Relaxed structures: Cd3ZnS3Se

In Cd3ZnS3Se, every Zn atom was replaced by Be or Mg. Each began in the structure of Cd3ZnS3Se, and the atoms and the lattice relaxed within its symmetry.

Cd3BeS3Se (R3m), relaxed in PBEsol (Quantum ESPRESSO):
{"group": "R3m", "cell": {"a": 7.943, "c": 9.853}, "sites": [["Be", "3a", 0, 0, 0.0095], ["Cd", "9b", 0.0057, 0.5029, 0.9957], ["S", "9b", 0.0374, 0.5187, 0.7414], ["Se", "3a", 0, 0, 0.7791]]}

Cd3MgS3Se (R3m), relaxed in PBEsol (Quantum ESPRESSO):
{"group": "R3m", "cell": {"a": 8.271, "c": 10.144}, "sites": [["Cd", "9b", 0.0069, 0.5034, 0.9973], ["Mg", "3a", 0, 0, 0.0083], ["S", "9b", 0.0064, 0.5032, 0.7478], ["Se", "3a", 0, 0, 0.7563]]}
